Orthorhombic Mg3HgS3Se from first principles

This crystal was modelled from Cd3HgS3Se (Amm2; itself made from CdS by substitution) by replacing Cd by Mg.

How was it computed?
The geometry is from PBEsol (GPAW, 550 eV cutoff) under symmetry constraints. Values from the hybrid HSE06 (VASP) and the machine-learned potential PET-OMat-S follow a separate relaxation.

Computing times, on virtual CPUs of a shared Intel Xeon server
Method | k-points | One run
PBEsol (GPAW) | 6×4×4 | 2.5 min on 2 CPUs
r2SCAN (VASP) | 6×4×4 | not given
v2-sregTM (VASP) | 6×4×4 | not given
HSE12s (VASP) | 4×3×3 | not given
HSE06 (VASP) | 4×3×3 | not given
PET-OMat-S | n/a | under 1 s on 1 CPU
One run is the wall time to compute the 8-atom cell from scratch, at fixed geometry with those k-points, plus any analysis of its bands, orbitals and charges, which differs between methods. Semilocal runs correct the energies, forces and stresses of HSE12s (VASP) and HSE06 (VASP) for a coarse k-mesh, and a single run's time leaves them out.

Spin-orbit coupling is left out of the properties listed below, though the crystal holds Hg. The formation energy's elemental references include the S8 molecule. The HSE06 k-mesh is coarse, which can put its gap about 0.05 eV off.

Where are the atoms?
data_Mg3HgS3Se
_symmetry_space_group_name_H-M 'Amm2'
_symmetry_Int_Tables_number 38
_cell_length_a 4.105
_cell_length_b 8.171
_cell_length_c 11.498
_cell_angle_alpha 90
_cell_angle_beta 90
_cell_angle_gamma 90
loop_
_atom_site_label
_atom_site_fract_x
_atom_site_fract_y
_atom_site_fract_z
S1 0.5 0.2439 0.1291
S2 0 0 0.3678
Se1 0 0 0.8752
Mg1 0 0.2461 0.2464
Mg2 0.5 0 0.0058
Hg1 0.5 0 0.5002

Hg has 4 S at 2.56 Å.

What is known of its stability?
At 0 K, PBEsol finds no imaginary vibration at the zone centre.

What does the calculation predict?
Property | Method and value
Band gap (eV) | PBEsol gives 1.51, HSE06 gives 2.51
Formation energy (eV/atom) | PBEsol gives −1.066, HSE06 gives −1.178, PET-OMat-S gives −1.048
Volume per atom (Å³) | PBEsol gives 24.11, HSE06 gives 24.30, PET-OMat-S gives 24.94
Bulk modulus (GPa) | PBEsol gives 56, PET-OMat-S gives 50
Harmonic-mean electron mass (m_e) | PBEsol gives 0.177, HSE06 gives 0.209
Harmonic-mean hole mass (m_e) | PBEsol gives 0.46, HSE06 gives 0.54

In PBEsol the gap is direct; the valence edge is mainly S p; the conduction edge is mainly Hg s and S s.